Relaxed structures: AlB6N4P3

In AlB6N4P3, every P atom was replaced by As or Sb. Each began in the structure of AlB6N4P3, and the atoms and the lattice relaxed within its symmetry.

AlB6N4As3 (Cm), held on the lattice of AlB6N4P3, relaxed in PBEsol (VASP):
{"group": "Cm", "cell": {"a": 8.994, "b": 2.599, "c": 10.415, "beta": 97.36}, "sites": [["Al", "2a", 0.3299, 0, 0.467], ["As", "2a", 0.0579, 0, 0.3528], ["As", "2a", 0.0719, 0.5, 0.6029], ["As", "2a", 0.2942, 0, 0.2068], ["B", "2a", 0.0022, 0.5, 0.777], ["B", "2a", 0.0075, 0.5, 0.1896], ["B", "2a", 0.2197, 0.5, 0.0623], ["B", "2a", 0.2469, 0, 0.8666], ["B", "2a", 0.2905, 0.5, 0.6589], ["B", "2a", 0.487, 0.5, 0.9761], ["N", "2a", 0.0469, 0.5, 0.0523], ["N", "2a", 0.0631, 0, 0.8503], ["N", "2a", 0.3041, 0.5, 0.9451], ["N", "2a", 0.3281, 0, 0.7421]]}
